Relaxed structures: Hf3Zr3PtSb2

Biaxial strain was applied to Hf3Zr3PtSb2 in the (11-20) plane. Positive strain is tensile. Indices refer to the conventional cell of the ordered crystal (P-62m). The atoms and the rest of the lattice relaxed, so that the only stress is the imposed one.

Hf3Zr3PtSb2 (P-62m), -1% biaxial strain in the (11-20) plane, relaxed in r2SCAN (VASP):
{"group": "Amm2", "cell": {"a": 3.656, "b": 13.351, "c": 7.849}, "sites": [["Hf", "2a", 0, 0, 0.2488], ["Hf", "4d", 0, 0.1245, 0.8742], ["Pt", "2b", 0.5, 0, 0.0008], ["Sb", "4d", 0, 0.1667, 0.5001], ["Zr", "2b", 0.5, 0, 0.5957], ["Zr", "4e", 0.5, 0.2026, 0.2031]]}

Hf3Zr3PtSb2 (P-62m), -1% biaxial strain in the (11-20) plane, relaxed in PBEsol (VASP):
{"group": "Amm2", "cell": {"a": 3.61, "b": 13.265, "c": 7.8}, "sites": [["Hf", "2a", 0, 0, 0.2504], ["Hf", "4d", 0, 0.1253, 0.8733], ["Pt", "2b", 0.5, 0, 0.0008], ["Sb", "4d", 0, "1/6", 0.5001], ["Zr", "2b", 0.5, 0, 0.5963], ["Zr", "4e", 0.5, 0.2023, 0.2029]]}

Hf3Zr3PtSb2 (P-62m), -0.5% biaxial strain in the (11-20) plane, relaxed in r2SCAN (VASP):
{"group": "Amm2", "cell": {"a": 3.675, "b": 13.419, "c": 7.817}, "sites": [["Hf", "2a", 0, 0, 0.2485], ["Hf", "4d", 0, 0.1244, 0.875], ["Pt", "2b", 0.5, 0, 0.0004], ["Sb", "4d", 0, 0.1667, 0.5], ["Zr", "2b", 0.5, 0, 0.5952], ["Zr", "4e", 0.5, 0.2026, 0.2029]]}

Hf3Zr3PtSb2 (P-62m), -0.5% biaxial strain in the (11-20) plane, relaxed in PBEsol (VASP):
{"group": "Amm2", "cell": {"a": 3.628, "b": 13.332, "c": 7.767}, "sites": [["Hf", "2a", 0, 0, 0.2502], ["Hf", "4d", 0, 0.1252, 0.8742], ["Pt", "2b", 0.5, 0, 0.0004], ["Sb", "4d", 0, 0.1667, 0.5001], ["Zr", "2b", 0.5, 0, 0.5957], ["Zr", "4e", 0.5, 0.2024, 0.2026]]}

Hf3Zr3PtSb2 (P-62m), +0.5% biaxial strain in the (11-20) plane, relaxed in r2SCAN (VASP):
{"group": "Amm2", "cell": {"a": 3.712, "b": 13.554, "c": 7.756}, "sites": [["Hf", "2a", 0, 0, 0.7519], ["Hf", "4d", 0, 0.1239, 0.1234], ["Pt", "2b", 0.5, 0, 0.0004], ["Sb", "4d", 0, 0.1667, 0.5], ["Zr", "2b", 0.5, 0, 0.4057], ["Zr", "4e", 0.5, 0.2026, 0.7976]]}

Hf3Zr3PtSb2 (P-62m), +0.5% biaxial strain in the (11-20) plane, relaxed in PBEsol (VASP):
{"group": "Amm2", "cell": {"a": 3.665, "b": 13.466, "c": 7.704}, "sites": [["Hf", "2a", 0, 0, 0.7502], ["Hf", "4d", 0, 0.1248, 0.1241], ["Pt", "2b", 0.5, 0, 0.0004], ["Sb", "4d", 0, 0.1667, 0.5001], ["Zr", "2b", 0.5, 0, 0.4053], ["Zr", "4e", 0.5, 0.2024, 0.7978]]}

Hf3Zr3PtSb2 (P-62m), +1% biaxial strain in the (11-20) plane, relaxed in r2SCAN (VASP):
{"group": "Amm2", "cell": {"a": 3.73, "b": 13.621, "c": 7.726}, "sites": [["Hf", "2a", 0, 0, 0.752], ["Hf", "4d", 0, 0.1237, 0.1226], ["Pt", "2b", 0.5, 0, 0.0007], ["Sb", "4d", 0, 0.1667, 0.5001], ["Zr", "2b", 0.5, 0, 0.4062], ["Zr", "4e", 0.5, 0.2026, 0.7978]]}

Hf3Zr3PtSb2 (P-62m), +1% biaxial strain in the (11-20) plane, relaxed in PBEsol (VASP):
{"group": "Amm2", "cell": {"a": 3.683, "b": 13.533, "c": 7.674}, "sites": [["Hf", "2a", 0, 0, 0.7503], ["Hf", "4d", 0, 0.1245, 0.1234], ["Pt", "2b", 0.5, 0, 0.0007], ["Sb", "4d", 0, 0.1667, 0.5001], ["Zr", "2b", 0.5, 0, 0.4058], ["Zr", "4e", 0.5, 0.2025, 0.7981]]}

Hf3Zr3PtSb2 (P-62m), +1% biaxial strain in the (11-20) plane, other dimensions held, relaxed in r2SCAN (VASP):
{"group": "Amm2", "cell": {"a": 3.73, "b": 13.621, "c": 7.786}, "sites": [["Hf", "2a", 0, 0, 0.7526], ["Hf", "4d", 0, 0.1235, 0.1229], ["Pt", "2b", 0.5, 0, 0.0004], ["Sb", "4d", 0, 0.1667, 0.5], ["Zr", "2b", 0.5, 0, 0.4058], ["Zr", "4e", 0.5, 0.2026, 0.7976]]}

Hf3Zr3PtSb2 (P-62m), +1% biaxial strain in the (11-20) plane, other dimensions held, relaxed in PBEsol (VASP):
{"group": "Amm2", "cell": {"a": 3.683, "b": 13.533, "c": 7.736}, "sites": [["Hf", "2a", 0, 0, 0.7509], ["Hf", "4d", 0, 0.1244, 0.1237], ["Pt", "2b", 0.5, 0, 0.0004], ["Sb", "4d", 0, 0.1667, 0.5001], ["Zr", "2b", 0.5, 0, 0.4053], ["Zr", "4e", 0.5, 0.2024, 0.7979]]}
